Relaxed structures: HgZnS2

In HgZnS2, a fraction x of the Hg atoms was replaced by Mg. Every composition used one cell of 16 atoms with 4 of these sites, and the atoms and the lattice relaxed.

MgHg3Zn4S8 (R3m), relaxed in PBEsol (VASP):
{"group": "R3m", "cell": {"a": 7.861, "c": 19.584}, "sites": [["Hg", "9b", 0.1679, 0.3358, 0.3301], ["Mg", "3a", 0, 0, 0.9985], ["S", "3a", 0, 0, 0.3835], ["S", "3a", 0, 0, 0.8723], ["S", "9b", 0.1667, 0.3334, 0.202], ["S", "9b", 0.1719, 0.3438, 0.7158], ["Zn", "3a", 0, 0, 0.5008], ["Zn", "9b", 0.0022, 0.5011, 0.5004]]}

MgHgZn2S4 (Pm), relaxed in r2SCAN (VASP):
{"group": "Pm", "cell": {"a": 6.792, "b": 3.943, "c": 6.892, "beta": 109.0}, "sites": [["Hg", "1b", 0.0014, 0.5, 0.0093], ["Mg", "1a", 0.504, 0, 0.0014], ["S", "1a", 0.1304, 0, 0.8543], ["S", "1a", 0.6264, 0, 0.3809], ["S", "1b", 0.1312, 0.5, 0.3963], ["S", "1b", 0.6081, 0.5, 0.8578], ["Zn", "1a", 0.9968, 0, 0.5], ["Zn", "1b", 0.5018, 0.5, 0.4999]]}

MgHgZn2S4 (Pm), relaxed in PBEsol (VASP):
{"group": "Pm", "cell": {"a": 6.747, "b": 3.926, "c": 6.86, "beta": 108.92}, "sites": [["Hg", "1a", 0.0012, 0, 0.0084], ["Mg", "1b", 0.5046, 0.5, 0.0033], ["S", "1a", 0.1309, 0, 0.3951], ["S", "1a", 0.6084, 0, 0.8571], ["S", "1b", 0.1289, 0.5, 0.8537], ["S", "1b", 0.6271, 0.5, 0.3833], ["Zn", "1a", 0.5019, 0, 0.4999], ["Zn", "1b", 0.997, 0.5, 0.4991]]}

Mg3HgZn4S8 (R3m), relaxed in PBEsol (VASP):
{"group": "R3m", "cell": {"a": 7.791, "c": 19.314}, "sites": [["Hg", "3a", 0, 0, 0.4979], ["Mg", "9b", 0.0021, 0.5011, 0.4993], ["S", "3a", 0, 0, 0.368], ["S", "3a", 0, 0, 0.8792], ["S", "9b", 0.011, 0.5055, 0.8805], ["S", "9b", 0.1667, 0.3334, 0.7053], ["Zn", "3a", 0, 0, 0.9997], ["Zn", "9b", 0.1677, 0.3355, 0.3334]]}
